Relaxed structures: SrTiO3

One point defect at a time was put into SrTiO3: O vacancy (4-fold site); O vacancy (6-fold site). The perfect cell has 40 atoms. Its lattice was held, and the atoms relaxed.

A neutral O vacancy (6-fold site) in SrTiO3 (I4/mcm), 40-atom cell, spin-polarized, relaxed in PBEsol (Quantum ESPRESSO):
{"group": "I422", "cell": {"a": 7.765, "c": 15.619}, "sites": [["O", "2a", 0, 0, 0], ["O", "4c", 0, 0.5, 0], ["O", "4d", 0, 0.5, 0.25], ["O", "4e", 0, 0, 0.2515], ["O", "16k", 0.0144, 0.2499, 0.8737], ["O", "16k", 0.0151, 0.2444, 0.3835], ["Sr", "8g", 0.2415, 0.2415, 0], ["Sr", "8j", 0.2487, 0.2513, 0.25], ["Ti", "4e", 0, 0, 0.1234], ["Ti", "4e", 0, 0, 0.366], ["Ti", "8f", 0, 0.5, 0.1233]]}
